Crystal record: AuAgZnIn (F-43m)

This crystal was built from PdAgZnIn (F-43m) by replacing Pd by Au.

How was it computed?
Our DFT code relaxed the cell in r2SCAN, with our DFT code's soft PAW datasets, plane waves to 500 eV, Gaussian smearing of 0.1 eV. That geometry also served for PBEsol+SOC (GPAW). A copy was also relaxed with the hybrid HSE06 (our DFT code) and PBEsol (our DFT code).

Computing times, on virtual CPUs of a shared AMD EPYC server
Method | k-points | One run
r2SCAN (our DFT code) | 10×10×10 | 31 s on 1 CPU
r2SCAN (VASP) | 10×10×10 | not given
PBEsol (our DFT code) | 10×10×10 | 19 s on 1 CPU
PBEsol+SOC (GPAW) | 10×10×10 | not given
rMGGAC (VASP) | 10×10×10 | not given
r2SCAN+SOC (our DFT code) | 10×10×10 | 51 s on 1 CPU
HSE06 (our DFT code) | 8×8×8 | 32 s on 4 CPUs
HSE12 (our DFT code) | 8×8×8 | 35 s on 4 CPUs
One run is the wall time to compute the 4-atom cell from scratch, at fixed geometry with those k-points, plus any analysis of its bands, orbitals and charges, which differs between methods.

A machine-learned potential finds that this structure, once disturbed, distorts and gains at least 44 meV per atom. The Fermi velocity is from interpolated bands, which at times puts it 10 to 20% too low. HSE06 tends to make a metal's bands too wide and its moments too large, so a GGA is often nearer to measurement. The density of states is a broadened average over interpolated bands, and can be 20% or more from the value at the Fermi level itself.

Where are the atoms?
The crystal is cubic (F-43m). Its primitive cell in extended XYZ format, in Å:
4
Lattice="0 3.2826 3.2826 3.2826 0 3.2826 3.2826 3.2826 0" pbc="T T T"
Zn 4.924 4.924 4.924
Au 0 0 0
Ag 3.283 3.283 3.283
In 1.641 1.641 1.641

What does the calculation predict?
Property | r2SCAN | HSE06 | PBEsol | PBEsol+SOC
Formation energy (eV/atom) | −0.071 | −0.107 | −0.079 | n/a
Volume per atom (Å³) | 17.69 | 17.95 | 17.31 | n/a
Bulk modulus (GPa) | n/a | 93 | n/a | n/a
Density of states at E_F (states/eV per atom) | 0.19 | 0.17 | 0.21 | 0.21
Highest phonon at Γ (cm⁻¹) | n/a | 132 | 139 | n/a
Mean Fermi velocity (10⁵ m/s) | 15.0 | 17.2 | 13.7 | 13.1

It has no band gap in r2SCAN. It has none in HSE06 or HSE12 either.

What is known of its stability?
At 0 K, the hybrid HSE12 in our DFT code finds no imaginary vibration at the zone centre, though the machine-learned potential PET-OMAD-S finds almost no stiffness against one strain.